Hf2Fe2Ir4Co3NiGa4 (Fmm2)

Hf2Fe2Ir4Co3NiGa4 was derived from HfFeIr2Co2Ga2 (P-4m2) by replacing 25% of the Co by Ni in an ordered pattern.

Structure relaxed by PBEsol in the program VASP. Relaxed separately: the machine-learned potential MACE-MPA-0.

Computing times, on virtual CPUs of a shared Intel Xeon server
Method | k-points | One run
PBEsol (VASP) | 6×6×6 | not given
MACE-MPA-0 | n/a | under 1 s on 1 CPU
PBEsol+DMFT (w2dynamics) | 6×6×6 | 16 min on 16 CPUs
One run is the wall time to compute the 16-atom cell from scratch, at fixed geometry with those k-points, plus any analysis of its bands, orbitals and charges, which differs between methods. DMFT's k-points and times are for primitive cells, which can have fewer atoms, and one run covers its bands and all the iterations of its loop.

The spins were started parallel, and another order may lie lower.

{"space_group": "Fmm2 (No. 42)", "abc_angstrom": [7.956, 7.977, 13.465], "angles": [90, 90, 90], "sites": [["Fe", "8c", 0, 0.2529, 0.0014], ["Ni", "4a", 0, 0, 0.8885], ["Co", "4a", 0, 0, 0.3874], ["Co", "8b", 0.25, 0.25, 0.112], ["Ga", "8c", 0, 0.2498, 0.2489], ["Ga", "8d", 0.2519, 0, 0.0002], ["Hf", "8d", 0.2478, 0, 0.2497], ["Ir", "4a", 0, 0, 0.1168], ["Ir", "4a", 0, 0, 0.62], ["Ir", "8b", 0.25, 0.25, 0.3815]]}

Property | Method and value
Formation energy (eV/atom) | PBEsol gives −0.459, MACE-MPA-0 gives −0.439
Spin moment per atom (μB) | PBEsol gives 0.45
Volume per atom (Å³) | PBEsol gives 13.35, MACE-MPA-0 gives 14.02
Bulk modulus (GPa) | MACE-MPA-0 gives 204

It has no band gap in PBEsol, and the states at the Fermi level are mainly Co d and Fe d. Dynamical mean-field theory (PBEsol+DMFT in w2dynamics; U = 7.3 eV and J = 0.88 eV on Co d; U = 6.6 eV and J = 0.82 eV on Fe d; U = 8.5 eV and J = 0.93 eV on Ni d) describes the paramagnet at 600 K. Such results depend on U and J. The paramagnet is a bad metal, in which d electrons of Fe scatter too strongly to form quasiparticles, so it has no mass enhancement. It has unscreened d moments of up to 2.5 μB.

At 0 K, MACE-MPA-0 finds no imaginary vibration in a supercell of 64 atoms. Its PBEsol energy of mixing from HfFeIr2Co2Ga2 and HfFeIr2Ni2Ga2 in the P-4m2 structure is −4 meV/atom.